Relaxed structures: Cd4HgS5

A uniaxial stress strained Cd4HgS5 along [0001]. Positive strain is tensile. The atoms and the rest of the lattice relaxed, so that the only stress is the imposed one.

Cd4HgS5 (P3m1), -1.6% uniaxial strain along [0001], relaxed in PBEsol (VASP):
{"group": "P3m1", "cell": {"a": 4.16, "c": 33.119}, "sites": [["Cd", "1a", 0, 0, 0.1019], ["Cd", "1a", 0, 0, 0.3011], ["Cd", "1a", 0, 0, 0.5004], ["Cd", "1a", 0, 0, 0.6997], ["Cd", "1a", 0, 0, 0.9009], ["Cd", "1b", "1/3", "2/3", 0.2014], ["Cd", "1b", "1/3", "2/3", 0.4007], ["Cd", "1b", "1/3", "2/3", 0.6], ["Hg", "1b", "1/3", "2/3", 0.0009], ["Hg", "1b", "1/3", "2/3", 0.7999], ["S", "1a", 0, 0, 0.0256], ["S", "1a", 0, 0, 0.2249], ["S", "1a", 0, 0, 0.4242], ["S", "1a", 0, 0, 0.6234], ["S", "1a", 0, 0, 0.8245], ["S", "1b", "1/3", "2/3", 0.1252], ["S", "1b", "1/3", "2/3", 0.3245], ["S", "1b", "1/3", "2/3", 0.5238], ["S", "1b", "1/3", "2/3", 0.723], ["S", "1b", "1/3", "2/3", 0.924]]}

Cd4HgS5 (P3m1), -0.8% uniaxial strain along [0001], relaxed in PBEsol (VASP):
{"group": "P3m1", "cell": {"a": 4.149, "c": 33.388}, "sites": [["Cd", "1a", 0, 0, 0.1016], ["Cd", "1a", 0, 0, 0.3008], ["Cd", "1a", 0, 0, 0.5001], ["Cd", "1a", 0, 0, 0.6995], ["Cd", "1a", 0, 0, 0.9006], ["Cd", "1b", "1/3", "2/3", 0.2011], ["Cd", "1b", "1/3", "2/3", 0.4005], ["Cd", "1b", "1/3", "2/3", 0.5998], ["Hg", "1b", "1/3", "2/3", 0.0006], ["Hg", "1b", "1/3", "2/3", 0.7996], ["S", "1a", 0, 0, 0.0258], ["S", "1a", 0, 0, 0.2251], ["S", "1a", 0, 0, 0.4244], ["S", "1a", 0, 0, 0.6237], ["S", "1a", 0, 0, 0.8248], ["S", "1b", "1/3", "2/3", 0.1254], ["S", "1b", "1/3", "2/3", 0.3248], ["S", "1b", "1/3", "2/3", 0.5241], ["S", "1b", "1/3", "2/3", 0.7233], ["S", "1b", "1/3", "2/3", 0.9243]]}

Cd4HgS5 (P3m1), +0.8% uniaxial strain along [0001], relaxed in PBEsol (VASP):
{"group": "P3m1", "cell": {"a": 4.128, "c": 33.926}, "sites": [["Cd", "1a", 0, 0, 0.101], ["Cd", "1a", 0, 0, 0.3003], ["Cd", "1a", 0, 0, 0.4997], ["Cd", "1a", 0, 0, 0.6991], ["Cd", "1a", 0, 0, 0.9001], ["Cd", "1b", "1/3", "2/3", 0.2006], ["Cd", "1b", "1/3", "2/3", 0.4], ["Cd", "1b", "1/3", "2/3", 0.5994], ["Hg", "1b", "1/3", "2/3", 0.7991], ["Hg", "1b", "1/3", "2/3", 0], ["S", "1a", 0, 0, 0.0262], ["S", "1a", 0, 0, 0.2256], ["S", "1a", 0, 0, 0.425], ["S", "1a", 0, 0, 0.6244], ["S", "1a", 0, 0, 0.8253], ["S", "1b", "1/3", "2/3", 0.1258], ["S", "1b", "1/3", "2/3", 0.3253], ["S", "1b", "1/3", "2/3", 0.5247], ["S", "1b", "1/3", "2/3", 0.7239], ["S", "1b", "1/3", "2/3", 0.9248]]}

Cd4HgS5 (P3m1), +1.6% uniaxial strain along [0001], relaxed in PBEsol (VASP):
{"group": "P3m1", "cell": {"a": 4.117, "c": 34.196}, "sites": [["Cd", "1a", 0, 0, 0.1007], ["Cd", "1a", 0, 0, 0.3001], ["Cd", "1a", 0, 0, 0.4995], ["Cd", "1a", 0, 0, 0.6989], ["Cd", "1a", 0, 0, 0.8998], ["Cd", "1b", "1/3", "2/3", 0.2003], ["Cd", "1b", "1/3", "2/3", 0.3998], ["Cd", "1b", "1/3", "2/3", 0.5992], ["Hg", "1b", "1/3", "2/3", 0.7988], ["Hg", "1b", "1/3", "2/3", 0.9997], ["S", "1a", 0, 0, 0.0264], ["S", "1a", 0, 0, 0.2258], ["S", "1a", 0, 0, 0.4252], ["S", "1a", 0, 0, 0.6246], ["S", "1a", 0, 0, 0.8255], ["S", "1b", "1/3", "2/3", 0.1261], ["S", "1b", "1/3", "2/3", 0.3255], ["S", "1b", "1/3", "2/3", 0.5249], ["S", "1b", "1/3", "2/3", 0.7241], ["S", "1b", "1/3", "2/3", 0.925]]}

Cd4HgS5 (P3m1), +1.6% uniaxial strain along [0001], other dimensions held, relaxed in PBEsol (VASP):
{"group": "P3m1", "cell": {"a": 4.138, "c": 34.196}, "sites": [["Cd", "1a", 0, 0, 0.1008], ["Cd", "1a", 0, 0, 0.3002], ["Cd", "1a", 0, 0, 0.4997], ["Cd", "1a", 0, 0, 0.6991], ["Cd", "1a", 0, 0, 0.9], ["Cd", "1b", "1/3", "2/3", 0.2004], ["Cd", "1b", "1/3", "2/3", 0.3999], ["Cd", "1b", "1/3", "2/3", 0.5993], ["Hg", "1b", "1/3", "2/3", 0.7989], ["Hg", "1b", "1/3", "2/3", 0.9998], ["S", "1a", 0, 0, 0.0262], ["S", "1a", 0, 0, 0.2257], ["S", "1a", 0, 0, 0.4251], ["S", "1a", 0, 0, 0.6245], ["S", "1a", 0, 0, 0.8254], ["S", "1b", "1/3", "2/3", 0.1259], ["S", "1b", "1/3", "2/3", 0.3254], ["S", "1b", "1/3", "2/3", 0.5248], ["S", "1b", "1/3", "2/3", 0.724], ["S", "1b", "1/3", "2/3", 0.9249]]}
